Crystal record: C12H12Br2Cl2AuN2 (P-1)

This crystal was modelled from C12H12Br2Cl2CuN2 (P-1) by replacing Cu by Au.

How was it computed?
The geometry is from r2SCAN+D3(BJ) (our DFT code, 500 eV cutoff) under symmetry constraints. Values from the hybrid HSE06+D3(BJ) (our DFT code) follow a separate relaxation.

Computing times, on virtual CPUs of a shared AMD EPYC server
Method | k-points | One run
r2SCAN+D3(BJ) (our DFT code) | 6×5×4 | 1.8 min on 2 CPUs
r2SCAN+D3(BJ) (VASP) | 6×5×4 | not given
MVS (VASP) | 6×5×4 | not given
r2SCAN+D4 (our DFT code) | 6×5×4 | 1.9 min on 4 CPUs
HSE06+D3(BJ) (our DFT code) | 6×5×4 | 95 s on 8 CPUs
One run is the wall time to compute the 31-atom cell from scratch, at fixed geometry with those k-points, plus any analysis of its bands, orbitals and charges, which differs between methods.

The formation energy's elemental references include the Br2 molecule and diamond-cubic C. HSE06+D3(BJ) (our DFT code): In tests on layered crystals, this functional made a layer's own lattice about 1% too small, and put the layers about 3% too close. HSE06+D3(BJ) tends to make a metal's bands too wide and its moments too large, so a GGA is often nearer to measurement. The density of states is a broadened average over interpolated bands, and can be 20% or more from the value at the Fermi level itself.

Where are the atoms?
The crystal is triclinic, P-1 (No. 2), with a = 6.334 Å, b = 7.163 Å, c = 9.605 Å, α = 72.8°, β = 89.0°, γ = 66.5°. Its sites are H 2i (0.798, 0.220, 0.428), 2i (0.117, 0.042, 0.061), 2i (0.853, 0.007, 0.257), 2i (0.350, 0.214, 0.932), 2i (0.685, 0.540, 0.046), 2i (0.535, 0.222, 0.064); C 2i (0.157, 0.376, 0.229), 2i (0.911, 0.227, 0.342), 2i (0.198, 0.269, 0.125), 2i (0.086, 0.133, 0.137), 2i (0.941, 0.112, 0.245), 2i (0.357, 0.292, 0.012); N 2i (0.021, 0.355, 0.335); Cl 2i (0.288, 0.547, 0.227); Au 1g (0, 1/2, 1/2); Br 2i (0.412, 0.208, 0.626).

What does the calculation predict?
Formation energy (eV/atom): r2SCAN+D3(BJ) gives −0.133, HSE06+D3(BJ) gives −0.088
Volume per atom (Å³): r2SCAN+D3(BJ) gives 12.24, HSE06+D3(BJ) gives 12.29
Density of states within 0.4 eV of E_F (states/eV per atom): r2SCAN+D3(BJ) gives 0.09, HSE06+D3(BJ) gives 0.09

It has no band gap in r2SCAN+D3(BJ), and the states at the Fermi level are mainly Br p and Au d. It has none in HSE06+D3(BJ) either.